Relaxed structures: Pd

In pure Pd, a fraction x of the Pd atoms was replaced by Au. Every composition used one cell of 4 atoms, and the atoms and the lattice relaxed.

PdAu3 (Pm-3m), relaxed in PBE (Quantum ESPRESSO):
{"group": "Pm-3m", "cell": {"a": 4.099}, "sites": [["Au", "3d", 0, 0, 0.5], ["Pd", "1b", 0.5, 0.5, 0.5]]}
